Relaxed structures: RhCuAl2

One point defect at a time was put into RhCuAl2: Al vacancy; Cu-on-Al antisite; Rh vacancy. The perfect cell has 32 atoms. Its lattice was held, and the atoms relaxed.

A neutral Al vacancy in RhCuAl2 (Fm-3m), 32-atom cell, relaxed in r2SCAN:
{"group": "F-43m", "cell": {"a": 11.896}, "sites": [["Al", "4b", 0, 0, 0.5], ["Al", "4c", 0.25, 0.25, 0.25], ["Al", "4d", 0.25, 0.25, 0.75], ["Al", "24f", 0, 0, 0.2495], ["Al", "24g", 0.0002, 0.25, 0.25], ["Cu", "16e", 0.1218, 0.1218, 0.8782], ["Cu", "16e", 0.1246, 0.1246, 0.3754], ["Rh", "16e", 0.1246, 0.1246, 0.1246], ["Rh", "16e", 0.126, 0.126, 0.626]]}

A neutral Al vacancy in RhCuAl2 (Fm-3m), 32-atom cell, relaxed in PBEsol:
{"group": "F-43m", "cell": {"a": 11.877}, "sites": [["Al", "4b", 0, 0, 0.5], ["Al", "4c", 0.25, 0.25, 0.25], ["Al", "4d", 0.25, 0.25, 0.75], ["Al", "24f", 0, 0, 0.2488], ["Al", "24g", 0, 0.25, 0.75], ["Cu", "16e", 0.1214, 0.1214, 0.8786], ["Cu", "16e", 0.1245, 0.1245, 0.3755], ["Rh", "16e", 0.1248, 0.1248, 0.1248], ["Rh", "16e", 0.1258, 0.1258, 0.6258]]}

A neutral Al vacancy in RhCuAl2 (Fm-3m), 32-atom cell, relaxed in r2SCAN+SOC:
{"group": "F-43m", "cell": {"a": 11.896}, "sites": [["Al", "4b", 0, 0, 0.5], ["Al", "4c", 0.25, 0.25, 0.25], ["Al", "4d", 0.25, 0.25, 0.75], ["Al", "24f", 0, 0, 0.2496], ["Al", "24g", 0.0003, 0.25, 0.25], ["Cu", "16e", 0.1217, 0.1217, 0.8783], ["Cu", "16e", 0.1246, 0.1246, 0.3754], ["Rh", "16e", 0.1245, 0.1245, 0.1245], ["Rh", "16e", 0.1261, 0.1261, 0.6261]]}

A neutral Cu-on-Al antisite in RhCuAl2 (Fm-3m), 32-atom cell, relaxed in r2SCAN:
{"group": "F-43m", "cell": {"a": 11.896}, "sites": [["Al", "4b", 0, 0, 0.5], ["Al", "4c", 0.25, 0.25, 0.25], ["Al", "4d", 0.25, 0.25, 0.75], ["Al", "24f", 0, 0, 0.2478], ["Al", "24g", 0.0001, 0.25, 0.75], ["Cu", "4a", 0, 0, 0], ["Cu", "16e", 0.1242, 0.1242, 0.8758], ["Cu", "16e", 0.1243, 0.1243, 0.3757], ["Rh", "16e", 0.1251, 0.1251, 0.6251], ["Rh", "16e", 0.1269, 0.1269, 0.1269]]}

A neutral Cu-on-Al antisite in RhCuAl2 (Fm-3m), 32-atom cell, relaxed in PBEsol:
{"group": "F-43m", "cell": {"a": 11.877}, "sites": [["Al", "4b", 0, 0, 0.5], ["Al", "4c", 0.25, 0.25, 0.25], ["Al", "4d", 0.25, 0.25, 0.75], ["Al", "24f", 0, 0, 0.2472], ["Al", "24g", 0.0002, 0.25, 0.75], ["Cu", "4a", 0, 0, 0], ["Cu", "16e", 0.1241, 0.3759, 0.6241], ["Cu", "16e", 0.1243, 0.1243, 0.3757], ["Rh", "16e", 0.125, 0.125, 0.625], ["Rh", "16e", 0.127, 0.127, 0.127]]}

A neutral Cu-on-Al antisite in RhCuAl2 (Fm-3m), 32-atom cell, relaxed in r2SCAN+SOC:
{"group": "F-43m", "cell": {"a": 11.896}, "sites": [["Al", "4b", 0, 0, 0.5], ["Al", "4c", 0.25, 0.25, 0.25], ["Al", "4d", 0.25, 0.25, 0.75], ["Al", "24f", 0, 0, 0.2479], ["Al", "24g", 0, 0.25, 0.75], ["Cu", "4a", 0, 0, 0], ["Cu", "16e", 0.1242, 0.1242, 0.8758], ["Cu", "16e", 0.1243, 0.1243, 0.3757], ["Rh", "16e", 0.1252, 0.1252, 0.6252], ["Rh", "16e", 0.1268, 0.1268, 0.1268]]}

A neutral Rh vacancy in RhCuAl2 (Fm-3m), 32-atom cell, relaxed in r2SCAN:
{"group": "Fm-3m", "cell": {"a": 11.896}, "sites": [["Al", "32f", 0.1231, 0.1231, 0.1231], ["Al", "32f", 0.1254, 0.1254, 0.3746], ["Cu", "8c", 0.25, 0.25, 0.25], ["Cu", "24e", 0, 0, 0.2508], ["Rh", "4b", 0, 0, 0.5], ["Rh", "24d", 0, 0.25, 0.25]]}

A neutral Rh vacancy in RhCuAl2 (Fm-3m), 32-atom cell, relaxed in PBEsol:
{"group": "Fm-3m", "cell": {"a": 11.877}, "sites": [["Al", "32f", 0.1228, 0.1228, 0.1228], ["Al", "32f", 0.1255, 0.1255, 0.3745], ["Cu", "8c", 0.25, 0.25, 0.25], ["Cu", "24e", 0, 0, 0.2512], ["Rh", "4b", 0, 0, 0.5], ["Rh", "24d", 0, 0.25, 0.25]]}

A neutral Rh vacancy in RhCuAl2 (Fm-3m), 32-atom cell, relaxed in r2SCAN+SOC:
{"group": "Fm-3m", "cell": {"a": 11.896}, "sites": [["Al", "32f", 0.1231, 0.1231, 0.1231], ["Al", "32f", 0.1254, 0.1254, 0.3746], ["Cu", "8c", 0.25, 0.25, 0.25], ["Cu", "24e", 0, 0, 0.2508], ["Rh", "4b", 0, 0, 0.5], ["Rh", "24d", 0, 0.25, 0.25]]}
